Relaxed structures: MgZnO2

One point defect at a time was put into MgZnO2: O vacancy (next to 3 Mg and 1 Zn); Mg vacancy; Cu interstitial. The perfect cell has 32 atoms. Its lattice was held, and the atoms relaxed.

MgZnO2 (P63mc), relaxed in r2SCAN+D4:
{"group": "P6_3mc", "cell": {"a": 3.228, "c": 10.395}, "sites": [["Mg", "2b", "1/3", "2/3", 0.971], ["O", "2a", 0, 0, 0.0287], ["O", "2b", "1/3", "2/3", 0.7819], ["Zn", "2a", 0, 0, 0.2185]]}

A neutral O vacancy (next to 3 Mg and 1 Zn) in MgZnO2 (P63mc), 32-atom cell, relaxed in r2SCAN:
{"group": "P3m1", "cell": {"a": 6.472, "c": 10.424}, "sites": [["Mg", "1a", 0, 0, 0.9708], ["Mg", "1c", "2/3", "1/3", 0.4709], ["Mg", "3d", 0.0024, 0.5012, 0.9693], ["Mg", "3d", 0.1651, 0.3303, 0.4746], ["O", "1a", 0, 0, 0.7818], ["O", "1b", "1/3", "2/3", 0.0317], ["O", "1c", "2/3", "1/3", 0.282], ["O", "3d", 0.006, 0.503, 0.7799], ["O", "3d", 0.1669, 0.3338, 0.2856], ["O", "3d", 0.3336, 0.1668, 0.0292], ["O", "3d", 0.3344, 0.1672, 0.5293], ["Zn", "1b", "1/3", "2/3", 0.2199], ["Zn", "1b", "1/3", "2/3", 0.6916], ["Zn", "3d", 0.3333, 0.1666, 0.2188], ["Zn", "3d", 0.3349, 0.1675, 0.7208]]}

A neutral O vacancy (next to 3 Mg and 1 Zn) in MgZnO2 (P63mc), 32-atom cell, relaxed in PBEsol:
{"group": "P3m1", "cell": {"a": 6.48, "c": 10.419}, "sites": [["Mg", "1a", 0, 0, 0.9711], ["Mg", "1c", "2/3", "1/3", 0.4709], ["Mg", "3d", 0.0022, 0.5011, 0.9697], ["Mg", "3d", 0.1656, 0.3312, 0.4747], ["O", "1a", 0, 0, 0.7813], ["O", "1b", "1/3", "2/3", 0.0319], ["O", "1c", "2/3", "1/3", 0.2814], ["O", "3d", 0.0059, 0.5029, 0.7793], ["O", "3d", 0.1669, 0.3337, 0.285], ["O", "3d", 0.3337, 0.1668, 0.0294], ["O", "3d", 0.3344, 0.1672, 0.5295], ["Zn", "1b", "1/3", "2/3", 0.22], ["Zn", "1b", "1/3", "2/3", 0.6934], ["Zn", "3d", 0.3333, 0.1666, 0.2188], ["Zn", "3d", 0.3347, 0.1674, 0.7205]]}

A neutral Mg vacancy in MgZnO2 (P63mc), 32-atom cell, spin-polarized, relaxed in r2SCAN:
{"group": "P3m1", "cell": {"a": 6.472, "c": 10.424}, "sites": [["Mg", "1c", "2/3", "1/3", 0.4763], ["Mg", "3d", 0.0083, 0.5041, 0.9642], ["Mg", "3d", 0.1663, 0.3326, 0.4708], ["O", "1a", 0, 0, 0.7738], ["O", "1b", "1/3", "2/3", 0.0278], ["O", "1b", "1/3", "2/3", 0.5256], ["O", "1c", "2/3", "1/3", 0.2883], ["O", "3d", 0.0009, 0.5004, 0.7778], ["O", "3d", 0.1666, 0.3332, 0.2814], ["O", "3d", 0.3323, 0.1661, 0.5286], ["O", "3d", 0.378, 0.189, 0.0382], ["Zn", "1b", "1/3", "2/3", 0.2177], ["Zn", "1b", "1/3", "2/3", 0.7138], ["Zn", "3d", 0.3286, 0.1643, 0.7194], ["Zn", "3d", 0.3351, 0.1676, 0.2213]]}

A neutral Mg vacancy in MgZnO2 (P63mc), 32-atom cell, spin-polarized, relaxed in PBEsol:
{"group": "P3m1", "cell": {"a": 6.48, "c": 10.419}, "sites": [["Mg", "1c", "2/3", "1/3", 0.4756], ["Mg", "3d", 0.0064, 0.5032, 0.9668], ["Mg", "3d", 0.1663, 0.3326, 0.4713], ["O", "1a", 0, 0, 0.7698], ["O", "1b", "1/3", "2/3", 0.0286], ["O", "1b", "1/3", "2/3", 0.5271], ["O", "1c", "2/3", "1/3", 0.2866], ["O", "3d", 0.0006, 0.5003, 0.7779], ["O", "3d", 0.1665, 0.3329, 0.2816], ["O", "3d", 0.3329, 0.1664, 0.5295], ["O", "3d", 0.3709, 0.1854, 0.0374], ["Zn", "1b", "1/3", "2/3", 0.2177], ["Zn", "1b", "1/3", "2/3", 0.7151], ["Zn", "3d", 0.3299, 0.1649, 0.7198], ["Zn", "3d", 0.334, 0.167, 0.2184]]}

A neutral Cu interstitial in MgZnO2 (P63mc), 32-atom cell, relaxed in r2SCAN:
33
Lattice="6.4724 0 0 -3.2362 5.6052 0 0 0 10.4244" pbc="T T T"
O 0.027 0.072 0.126
O 3.238 0.065 0.274
O -1.641 2.846 0.262
O 1.626 2.857 0.274
Zn 3.197 0.044 2.23
Zn -0.006 0.053 2.208
Zn 1.587 2.832 2.23
Zn -1.609 2.865 2.201
O 4.83 0.991 2.749
O 3.224 3.773 2.749
O 1.597 0.979 2.869
O -0.01 3.788 2.881
Mg 4.768 1.05 4.67
Mg 3.244 3.689 4.67
Mg 1.558 0.956 4.833
Mg -0.026 3.779 4.833
O 3.133 5.602 5.078
O 3.21 0.056 5.427
O -1.641 2.846 5.403
O 1.604 2.837 5.427
Cu 2.137 5.027 6.502
Zn 4.803 2.83 7.385
Zn 3.137 0.089 7.452
Zn 1.597 2.757 7.452
O 3.219 1.915 8.122
Zn 0.162 0.15 8.199
O -0.043 2.031 8.194
O -1.548 4.638 8.194
O 1.525 4.674 8.219
Mg 3.23 1.921 10.09
Mg -0.008 2.002 10.162
Mg -1.555 4.682 10.162
Mg 1.593 4.713 10.174

A neutral Cu interstitial in MgZnO2 (P63mc), 32-atom cell, relaxed in PBEsol:
33
Lattice="6.4798 0 0 -3.2399 5.6117 0 0 0 10.4189" pbc="T T T"
O 0.033 0.076 0.128
O 3.245 0.067 0.277
O -1.643 2.849 0.262
O 1.631 2.862 0.277
Zn 3.199 0.043 2.23
Zn -0.004 0.055 2.202
Zn 1.588 2.834 2.23
Zn -1.611 2.868 2.199
O 4.838 0.99 2.739
O 3.227 3.78 2.739
O 1.598 0.979 2.867
O -0.011 3.792 2.875
Mg 4.767 1.05 4.667
Mg 3.243 3.688 4.667
Mg 1.552 0.952 4.838
Mg -0.026 3.783 4.835
O 3.127 5.603 5.089
O 3.208 0.056 5.428
O -1.644 2.849 5.404
O 1.603 2.835 5.428
Cu 2.131 5.028 6.504
Zn 3.143 0.092 7.446
Zn 1.602 2.761 7.446
Zn 4.806 2.832 7.377
O 3.224 1.918 8.112
Zn 0.175 0.158 8.191
O -0.043 2.036 8.18
O -1.547 4.642 8.18
O 1.526 4.679 8.215
Mg 3.233 1.924 10.086
Mg -0.005 2.007 10.159
Mg -1.553 4.688 10.159
Mg 1.602 4.723 10.177
